Relaxed structures: TiTa3B4

A uniaxial stress strained TiTa3B4 along [001]. Positive strain is tensile. Indices refer to the conventional cell of the ordered crystal (Pmm2). The atoms and the rest of the lattice relaxed, so that the only stress is the imposed one.

TiTa3B4 (Pmm2), relaxed in r2SCAN (VASP):
{"group": "Pmm2", "cell": {"a": 3.127, "b": 3.27, "c": 8.663}, "sites": [["B", "1a", 0, 0, 0.7067], ["B", "1b", 0, 0.5, 0.2003], ["B", "1c", 0.5, 0, 0.5872], ["B", "1d", 0.5, 0.5, 0.0841], ["Ta", "1b", 0, 0.5, 0.4996], ["Ta", "1c", 0.5, 0, 0.2879], ["Ta", "1d", 0.5, 0.5, 0.794], ["Ti", "1a", 0, 0, 0]]}

TiTa3B4 (Pmm2), relaxed in PBEsol (VASP):
{"group": "Pmm2", "cell": {"a": 3.116, "b": 3.253, "c": 8.616}, "sites": [["B", "1a", 0, 0, 0.7072], ["B", "1b", 0, 0.5, 0.2002], ["B", "1c", 0.5, 0, 0.5871], ["B", "1d", 0.5, 0.5, 0.0833], ["Ta", "1b", 0, 0.5, 0.4995], ["Ta", "1c", 0.5, 0, 0.2879], ["Ta", "1d", 0.5, 0.5, 0.7945], ["Ti", "1a", 0, 0, 0]]}

TiTa3B4 (Pmm2), -2.4% uniaxial strain along [001], relaxed in r2SCAN (VASP):
{"group": "Pmm2", "cell": {"a": 3.14, "b": 3.286, "c": 8.455}, "sites": [["B", "1a", 0, 0, 0.7087], ["B", "1b", 0, 0.5, 0.2018], ["B", "1c", 0.5, 0, 0.5853], ["B", "1d", 0.5, 0.5, 0.0826], ["Ta", "1b", 0, 0.5, 0.4996], ["Ta", "1c", 0.5, 0, 0.2879], ["Ta", "1d", 0.5, 0.5, 0.794], ["Ti", "1a", 0, 0, 0.9999]]}

TiTa3B4 (Pmm2), -2.4% uniaxial strain along [001], relaxed in PBEsol (VASP):
{"group": "Pmm2", "cell": {"a": 3.129, "b": 3.271, "c": 8.409}, "sites": [["B", "1a", 0, 0, 0.7091], ["B", "1b", 0, 0.5, 0.2016], ["B", "1c", 0.5, 0, 0.5853], ["B", "1d", 0.5, 0.5, 0.0821], ["Ta", "1b", 0, 0.5, 0.4994], ["Ta", "1c", 0.5, 0, 0.2878], ["Ta", "1d", 0.5, 0.5, 0.7944], ["Ti", "1a", 0, 0, 0]]}

TiTa3B4 (Pmm2), -1.2% uniaxial strain along [001], relaxed in r2SCAN (VASP):
{"group": "Pmm2", "cell": {"a": 3.134, "b": 3.277, "c": 8.559}, "sites": [["B", "1a", 0, 0, 0.7077], ["B", "1b", 0, 0.5, 0.2011], ["B", "1c", 0.5, 0, 0.5862], ["B", "1d", 0.5, 0.5, 0.0833], ["Ta", "1b", 0, 0.5, 0.4996], ["Ta", "1c", 0.5, 0, 0.288], ["Ta", "1d", 0.5, 0.5, 0.794], ["Ti", "1a", 0, 0, 0.9999]]}

TiTa3B4 (Pmm2), -1.2% uniaxial strain along [001], relaxed in PBEsol (VASP):
{"group": "Pmm2", "cell": {"a": 3.123, "b": 3.261, "c": 8.512}, "sites": [["B", "1a", 0, 0, 0.7082], ["B", "1b", 0, 0.5, 0.2009], ["B", "1c", 0.5, 0, 0.5861], ["B", "1d", 0.5, 0.5, 0.0827], ["Ta", "1b", 0, 0.5, 0.4994], ["Ta", "1c", 0.5, 0, 0.2879], ["Ta", "1d", 0.5, 0.5, 0.7944], ["Ti", "1a", 0, 0, 0]]}

TiTa3B4 (Pmm2), +1.2% uniaxial strain along [001], relaxed in r2SCAN (VASP):
{"group": "Pmm2", "cell": {"a": 3.12, "b": 3.263, "c": 8.767}, "sites": [["B", "1a", 0, 0, 0.7056], ["B", "1b", 0, 0.5, 0.1993], ["B", "1c", 0.5, 0, 0.5883], ["B", "1d", 0.5, 0.5, 0.0849], ["Ta", "1b", 0, 0.5, 0.4997], ["Ta", "1c", 0.5, 0, 0.2878], ["Ta", "1d", 0.5, 0.5, 0.7939], ["Ti", "1a", 0, 0, 0.0001]]}

TiTa3B4 (Pmm2), +1.2% uniaxial strain along [001], relaxed in PBEsol (VASP):
{"group": "Pmm2", "cell": {"a": 3.109, "b": 3.245, "c": 8.719}, "sites": [["B", "1a", 0, 0, 0.7061], ["B", "1b", 0, 0.5, 0.1992], ["B", "1c", 0.5, 0, 0.5882], ["B", "1d", 0.5, 0.5, 0.0841], ["Ta", "1b", 0, 0.5, 0.4995], ["Ta", "1c", 0.5, 0, 0.2879], ["Ta", "1d", 0.5, 0.5, 0.7945], ["Ti", "1a", 0, 0, 0.0002]]}

TiTa3B4 (Pmm2), +2.4% uniaxial strain along [001], relaxed in r2SCAN (VASP):
{"group": "Pmm2", "cell": {"a": 3.112, "b": 3.254, "c": 8.871}, "sites": [["B", "1a", 0, 0, 0.7043], ["B", "1b", 0, 0.5, 0.1982], ["B", "1c", 0.5, 0, 0.5897], ["B", "1d", 0.5, 0.5, 0.0859], ["Ta", "1b", 0, 0.5, 0.4999], ["Ta", "1c", 0.5, 0, 0.2876], ["Ta", "1d", 0.5, 0.5, 0.7939], ["Ti", "1a", 0, 0, 0.0002]]}

TiTa3B4 (Pmm2), +2.4% uniaxial strain along [001], relaxed in PBEsol (VASP):
{"group": "Pmm2", "cell": {"a": 3.102, "b": 3.237, "c": 8.822}, "sites": [["B", "1a", 0, 0, 0.7049], ["B", "1b", 0, 0.5, 0.1981], ["B", "1c", 0.5, 0, 0.5896], ["B", "1d", 0.5, 0.5, 0.0849], ["Ta", "1b", 0, 0.5, 0.4997], ["Ta", "1c", 0.5, 0, 0.2877], ["Ta", "1d", 0.5, 0.5, 0.7945], ["Ti", "1a", 0, 0, 0.0003]]}

TiTa3B4 (Pmm2), +2.4% uniaxial strain along [001], other dimensions held, relaxed in r2SCAN (VASP):
{"group": "Pmm2", "cell": {"a": 3.127, "b": 3.27, "c": 8.871}, "sites": [["B", "1a", 0, 0, 0.7045], ["B", "1b", 0, 0.5, 0.1987], ["B", "1c", 0.5, 0, 0.5892], ["B", "1d", 0.5, 0.5, 0.0859], ["Ta", "1b", 0, 0.5, 0.4999], ["Ta", "1c", 0.5, 0, 0.2876], ["Ta", "1d", 0.5, 0.5, 0.7936], ["Ti", "1a", 0, 0, 0.0003]]}

TiTa3B4 (Pmm2), +2.4% uniaxial strain along [001], other dimensions held, relaxed in PBEsol (VASP):
{"group": "Pmm2", "cell": {"a": 3.116, "b": 3.253, "c": 8.822}, "sites": [["B", "1a", 0, 0, 0.7051], ["B", "1b", 0, 0.5, 0.1985], ["B", "1c", 0.5, 0, 0.5891], ["B", "1d", 0.5, 0.5, 0.0849], ["Ta", "1b", 0, 0.5, 0.4997], ["Ta", "1c", 0.5, 0, 0.2877], ["Ta", "1d", 0.5, 0.5, 0.7942], ["Ti", "1a", 0, 0, 0.0004]]}
